Computed properties of ZrTaGeSn (P3m1)

ZrTaGeSn was modelled from ZrTaCSn (P-3m1) by rearranging the Zr and Ta atoms into a pattern of space group P3m1, then replacing C by Ge.

We optimised the atoms and lattice with plane-wave r2SCAN in VASP, keeping the symmetry. For comparison we relaxed it with PBEsol (GPAW) and the machine-learned potential PET-MAD-S 1.6.

Computing times, on virtual CPUs of a shared Intel Xeon server
Method | k-points | One run
r2SCAN (VASP) | 10×10×1 | not given
r2SCAN (GPAW) | 10×10×1 | 6.9 min on 8 CPUs
PBEsol (GPAW) | 10×10×1 | 2.8 min on 8 CPUs
OFR2 (VASP) | 10×10×1 | not given
PET-MAD-S 1.6 | n/a | under 1 s on 1 CPU
One run is the wall time to compute the 16-atom cell from scratch, at fixed geometry with those k-points, plus any analysis of its bands, orbitals and charges, which differs between methods.

The density of states is a broadened average over interpolated bands, and can be 20% or more from the value at the Fermi level itself.

The crystal is trigonal, P3m1 (No. 156), with a = 3.779 Å, c = 27.298 Å. Its sites are Ge 1a (0, 0, 0.9972), 1a (0, 0, 0.4953), 1a (0, 0, 0.2461), 1a (0, 0, 0.7614); Zr 1b (1/3, 2/3, 0.0533), 1b (1/3, 2/3, 0.5519), 1c (2/3, 1/3, 0.4382), 1b (1/3, 2/3, 0.7056); Ta 1c (2/3, 1/3, 0.9468), 1b (1/3, 2/3, 0.1966), 1c (2/3, 1/3, 0.2956), 1c (2/3, 1/3, 0.8121); Sn 1b (1/3, 2/3, 0.3638), 1b (1/3, 2/3, 0.8793), 1c (2/3, 1/3, 0.1282), 1c (2/3, 1/3, 0.6285).

Formation energy (eV/atom): r2SCAN gives −0.282, PBEsol gives −0.292, PET-MAD-S 1.6 gives −0.333
Volume per atom (Å³): r2SCAN gives 21.10, PBEsol gives 20.52, PET-MAD-S 1.6 gives 20.94
Bulk modulus (GPa): PET-MAD-S 1.6 gives 121
Density of states within 0.4 eV of E_F (states/eV per atom): r2SCAN gives 0.51, PBEsol gives 0.52

It has no band gap in r2SCAN, and the states at the Fermi level are mainly Ta d and Zr d.

At 0 K, PET-MAD-S 1.6 finds a vibration that is very soft or unstable.